Relaxed structures: La6AlBi

One point defect at a time was put into La6AlBi: La vacancy (next to 4 Bi and 8 La); La vacancy (next to 2 Al, 2 Bi and 8 La); Bi vacancy. The perfect cell has 32 atoms. Its lattice was held, and the atoms relaxed.

La6AlBi (P4/mmm), relaxed in r2SCAN:
{"group": "P4/mmm", "cell": {"a": 5.017, "c": 10.139}, "sites": [["Al", "1c", 0.5, 0.5, 0], ["Bi", "1d", 0.5, 0.5, 0.5], ["La", "1a", 0, 0, 0], ["La", "1b", 0, 0, 0.5], ["La", "4i", 0, 0.5, 0.2424]]}

La6AlBi (P4/mmm), relaxed in PBEsol:
{"group": "P4/mmm", "cell": {"a": 4.922, "c": 9.94}, "sites": [["Al", "1c", 0.5, 0.5, 0], ["Bi", "1d", 0.5, 0.5, 0.5], ["La", "1a", 0, 0, 0], ["La", "1b", 0, 0, 0.5], ["La", "4i", 0, 0.5, 0.2435]]}

La6AlBi (P4/mmm), relaxed in r2SCAN+D3(BJ)+SOC:
{"group": "P4/mmm", "cell": {"a": 4.974, "c": 10.051}, "sites": [["Al", "1c", 0.5, 0.5, 0], ["Bi", "1d", 0.5, 0.5, 0.5], ["La", "1a", 0, 0, 0], ["La", "1b", 0, 0, 0.5], ["La", "4i", 0, 0.5, 0.2421]]}

A neutral La vacancy (next to 4 Bi and 8 La) in La6AlBi (P4/mmm), 32-atom cell, relaxed in r2SCAN:
{"group": "I4/mmm", "cell": {"a": 10.035, "c": 20.278}, "sites": [["Al", "8f", 0.25, 0.25, 0.25], ["Bi", "8h", 0.2474, 0.2474, 0.5], ["La", "2b", 0, 0, 0.5], ["La", "4c", 0, 0.5, 0], ["La", "4d", 0, 0.5, 0.25], ["La", "4e", 0, 0, 0.253], ["La", "16n", 0, 0.2406, 0.1236], ["La", "16n", 0, 0.2526, 0.3712]]}

A neutral La vacancy (next to 4 Bi and 8 La) in La6AlBi (P4/mmm), 32-atom cell, relaxed in PBEsol:
{"group": "I4/mmm", "cell": {"a": 9.843, "c": 19.88}, "sites": [["Al", "8f", 0.25, 0.25, 0.25], ["Bi", "8h", 0.2484, 0.2484, 0.5], ["La", "2b", 0, 0, 0.5], ["La", "4c", 0, 0.5, 0], ["La", "4d", 0, 0.5, 0.25], ["La", "4e", 0, 0, 0.2519], ["La", "16n", 0, 0.241, 0.1236], ["La", "16n", 0, 0.2523, 0.3719]]}

A neutral La vacancy (next to 2 Al, 2 Bi and 8 La) in La6AlBi (P4/mmm), 32-atom cell, relaxed in r2SCAN:
{"group": "Imm2", "cell": {"a": 10.035, "b": 10.035, "c": 20.278}, "sites": [["Al", "4d", 0, 0.2515, 0.7514], ["Al", "4d", 0, 0.2608, 0.2438], ["Bi", "4d", 0, 0.2574, 0.9947], ["Bi", "4d", 0, 0.2578, 0.5065], ["La", "2a", 0, 0, 0.1156], ["La", "2a", 0, 0, 0.6353], ["La", "2a", 0, 0, 0.8704], ["La", "2b", 0, 0.5, 0.1226], ["La", "2b", 0, 0.5, 0.3722], ["La", "2b", 0, 0.5, 0.6357], ["La", "2b", 0, 0.5, 0.8656], ["La", "4c", 0.2211, 0, 0.2639], ["La", "4c", 0.2319, 0, 0.493], ["La", "4c", 0.2447, 0, 0.9958], ["La", "4c", 0.2448, 0, 0.7545], ["La", "8e", 0.2227, 0.237, 0.3698], ["La", "8e", 0.2454, 0.2486, 0.1311]]}

A neutral La vacancy (next to 2 Al, 2 Bi and 8 La) in La6AlBi (P4/mmm), 32-atom cell, relaxed in PBEsol:
{"group": "Imm2", "cell": {"a": 9.843, "b": 9.843, "c": 19.88}, "sites": [["Al", "4d", 0, 0.2527, 0.7518], ["Al", "4d", 0, 0.2598, 0.2445], ["Bi", "4d", 0, 0.2561, 0.5047], ["Bi", "4d", 0, 0.2561, 0.9956], ["La", "2a", 0, 0, 0.1189], ["La", "2a", 0, 0, 0.6324], ["La", "2a", 0, 0, 0.871], ["La", "2b", 0, 0.5, 0.1245], ["La", "2b", 0, 0.5, 0.3714], ["La", "2b", 0, 0.5, 0.6331], ["La", "2b", 0, 0.5, 0.8679], ["La", "4c", 0.2243, 0, 0.2604], ["La", "4c", 0.2354, 0, 0.4949], ["La", "4c", 0.2461, 0, 0.9964], ["La", "4c", 0.2486, 0, 0.7545], ["La", "8e", 0.231, 0.2352, 0.3711], ["La", "8e", 0.2482, 0.2484, 0.1297]]}

A neutral Bi vacancy in La6AlBi (P4/mmm), 32-atom cell, relaxed in r2SCAN:
{"group": "I4/mmm", "cell": {"a": 10.035, "c": 20.278}, "sites": [["Al", "4d", 0, 0.5, 0.25], ["Al", "4e", 0, 0, 0.2504], ["Bi", "2a", 0, 0, 0], ["Bi", "4c", 0, 0.5, 0], ["La", "8f", 0.25, 0.25, 0.25], ["La", "8h", 0.2488, 0.2488, 0.5], ["La", "16n", 0, 0.2533, 0.1287], ["La", "16n", 0, 0.2576, 0.3687]]}

A neutral Bi vacancy in La6AlBi (P4/mmm), 32-atom cell, relaxed in PBEsol:
{"group": "I4/mmm", "cell": {"a": 9.843, "c": 19.88}, "sites": [["Al", "4d", 0, 0.5, 0.25], ["Al", "4e", 0, 0, 0.2502], ["Bi", "2a", 0, 0, 0], ["Bi", "4c", 0, 0.5, 0], ["La", "8f", 0.25, 0.25, 0.25], ["La", "8h", 0.2483, 0.2483, 0.5], ["La", "16n", 0, 0.2529, 0.1279], ["La", "16n", 0, 0.2554, 0.3696]]}

A neutral Bi vacancy in La6AlBi (P4/mmm), 32-atom cell, relaxed in r2SCAN+D3(BJ)+SOC:
{"group": "I4/mmm", "cell": {"a": 9.948, "c": 20.103}, "sites": [["Al", "4d", 0, 0.5, 0.25], ["Al", "4e", 0, 0, 0.2507], ["Bi", "2a", 0, 0, 0], ["Bi", "4c", 0, 0.5, 0], ["La", "8f", 0.25, 0.25, 0.25], ["La", "8h", 0.2424, 0.2424, 0.5], ["La", "16n", 0, 0.2511, 0.1281], ["La", "16n", 0, 0.2575, 0.3687]]}
